Relaxed structures: Cs3AlO3

Shear strain was applied to Cs3AlO3 between [100] and [010]. The strain is the decrease of the right angle between them, in hundredths of a radian. Indices refer to the conventional cell of the ordered crystal (P21/c). Only the atoms relaxed in the strained cells.

Cs3AlO3 (P21/c), relaxed in PBEsol (VASP):
{"group": "P2_1/c", "cell": {"a": 7.798, "b": 12.83, "c": 7.085, "beta": 113.91}, "sites": [["Al", "4e", 0.142, 0.0466, 0.9856], ["Cs", "4e", 0.0754, 0.1981, 0.3686], ["Cs", "4e", 0.2717, 0.5589, 0.985], ["Cs", "4e", 0.4772, 0.6537, 0.5594], ["O", "4e", 0.0885, 0.5885, 0.5269], ["O", "4e", 0.1657, 0.0694, 0.7525], ["O", "4e", 0.3304, 0.1002, 0.2009]]}

Cs3AlO3 (P21/c), +1.5% shear strain between [100] and [010], relaxed in PBEsol (VASP):
{"group": "P-1", "cell": {"a": 7.079, "b": 7.795, "c": 12.848, "alpha": 89.14, "beta": 89.65, "gamma": 66.24}, "sites": [["Al", "2i", 0.0152, 0.1408, 0.0465], ["Al", "2i", 0.4857, 0.857, 0.5468], ["Cs", "2i", 0.0152, 0.2716, 0.5587], ["Cs", "2i", 0.0602, 0.5209, 0.153], ["Cs", "2i", 0.1314, 0.0763, 0.3025], ["Cs", "2i", 0.3688, 0.9245, 0.8012], ["Cs", "2i", 0.4414, 0.4748, 0.6543], ["Cs", "2i", 0.4848, 0.7285, 0.0589], ["O", "2i", 0.0244, 0.9105, 0.0886], ["O", "2i", 0.2001, 0.6706, 0.9016], ["O", "2i", 0.2485, 0.1631, 0.0707], ["O", "2i", 0.2528, 0.8318, 0.5691], ["O", "2i", 0.299, 0.3313, 0.3989], ["O", "2i", 0.4721, 0.0871, 0.5882]]}

Cs3AlO3 (P21/c), +3% shear strain between [100] and [010], relaxed in PBEsol (VASP):
{"group": "P-1", "cell": {"a": 7.079, "b": 7.796, "c": 12.849, "alpha": 88.28, "beta": 89.31, "gamma": 66.24}, "sites": [["Al", "2i", 0.0156, 0.1397, 0.0464], ["Al", "2i", 0.486, 0.8561, 0.547], ["Cs", "2i", 0.0152, 0.2714, 0.5582], ["Cs", "2i", 0.0615, 0.5187, 0.1524], ["Cs", "2i", 0.1317, 0.0766, 0.303], ["Cs", "2i", 0.3683, 0.926, 0.8007], ["Cs", "2i", 0.4426, 0.473, 0.6552], ["Cs", "2i", 0.4847, 0.7283, 0.0588], ["O", "2i", 0.0232, 0.9092, 0.0888], ["O", "2i", 0.1994, 0.6716, 0.9025], ["O", "2i", 0.2492, 0.1607, 0.0712], ["O", "2i", 0.2532, 0.8301, 0.5689], ["O", "2i", 0.2987, 0.3322, 0.3977], ["O", "2i", 0.471, 0.0861, 0.5879]]}

Cs3AlO3 (P21/c), +4.5% shear strain between [100] and [010], relaxed in PBEsol (VASP):
{"group": "P-1", "cell": {"a": 7.079, "b": 7.797, "c": 12.85, "alpha": 87.42, "beta": 88.96, "gamma": 66.23}, "sites": [["Al", "2i", 0.0163, 0.1386, 0.0463], ["Al", "2i", 0.4863, 0.855, 0.5471], ["Cs", "2i", 0.0154, 0.2714, 0.5584], ["Cs", "2i", 0.0624, 0.5171, 0.1513], ["Cs", "2i", 0.1313, 0.078, 0.3039], ["Cs", "2i", 0.3686, 0.9258, 0.8003], ["Cs", "2i", 0.4438, 0.4701, 0.6552], ["Cs", "2i", 0.4847, 0.7282, 0.0591], ["O", "2i", 0.0214, 0.9082, 0.089], ["O", "2i", 0.1988, 0.6722, 0.9041], ["O", "2i", 0.2499, 0.1582, 0.0718], ["O", "2i", 0.2538, 0.8276, 0.568], ["O", "2i", 0.2982, 0.3336, 0.3971], ["O", "2i", 0.4697, 0.0845, 0.5878]]}
